Trigonal InSc4N5 from first principles

InSc4N5 was built from InGa4N5 (R3m; itself made from GaN by substitution) by replacing Ga by Sc.

PBE: plane-wave DFT (VASP), gave the structure
SevenNet-0: machine-learned potential, relaxed for itself
LAK: meta-GGA DFT (VASP), at the PBE geometry

Computing times, on virtual CPUs of a shared server
Method | k-points | One run
PBE (VASP) | 9×9×9 | 3.3 min on 2 CPUs
LAK (VASP) | 9×9×9 | 4.1 min on 12 CPUs
SevenNet-0 | n/a | under 1 s on 1 CPU
One run is the wall time to compute the 10-atom cell from scratch, at fixed geometry with those k-points, plus any analysis of its bands, orbitals and charges, which differs between methods.

Property | PBE | SevenNet-0 | LAK
Band gap (eV) | 1.80 | n/a | 2.44
Formation energy (eV/atom) | −1.269 | −1.338 | n/a
Volume per atom (Å³) | 14.93 | 14.95 | n/a
Bulk modulus (GPa) | n/a | 141 | n/a
Harmonic-mean electron mass (m_e) | 0.339 | n/a | 0.383
Harmonic-mean hole mass (m_e) | 0.64 | n/a | 0.70

In PBE the gap is direct; the valence edge is mainly N p; the conduction edge is mainly N s, In s and N p.

At 0 K, SevenNet-0 finds no imaginary vibration in a supercell of 40 atoms.

data_InSc4N5
_symmetry_space_group_name_H-M 'R3m'
_symmetry_Int_Tables_number 160
_cell_length_a 3.489
_cell_length_b 3.489
_cell_length_c 42.483
_cell_angle_alpha 90
_cell_angle_beta 90
_cell_angle_gamma 120
loop_
_atom_site_label
_atom_site_fract_x
_atom_site_fract_y
_atom_site_fract_z
N1 0 0 0.6505
N2 0 0 0.2522
N3 0 0 0.8482
N4 0 0 0.4494
N5 0 0 0.0499
Sc1 0 0 0.0001
Sc2 0 0 0.6007
Sc3 0 0 0.7988
Sc4 0 0 0.3996
In1 0 0 0.2005

Sc has 4 N at 2.10 to 2.13 Å; In has 4 N at 2.17 to 2.20 Å.